Relaxed structures: InAlPAs

Biaxial strain was applied to InAlPAs in the (0001) plane. Positive strain is tensile. Indices refer to the conventional cell of the ordered crystal (R3m). The atoms and the rest of the lattice relaxed, so that the only stress is the imposed one.

InAlPAs (R3m), +3% biaxial strain in the (0001) plane, relaxed in PBEsol:
{"group": "R3m", "cell": {"a": 4.195, "c": 19.752}, "sites": [["Al", "3a", 0, 0, 0.9966], ["As", "3a", 0, 0, 0.1204], ["In", "3a", 0, 0, 0.5017], ["P", "3a", 0, 0, 0.6312]]}

InAlPAs (R3m), +3% biaxial strain in the (0001) plane, other dimensions held, relaxed in PBEsol:
{"group": "R3m", "cell": {"a": 4.195, "c": 20.085}, "sites": [["Al", "3a", 0, 0, 0.9972], ["As", "3a", 0, 0, 0.1201], ["In", "3a", 0, 0, 0.5021], ["P", "3a", 0, 0, 0.6306]]}
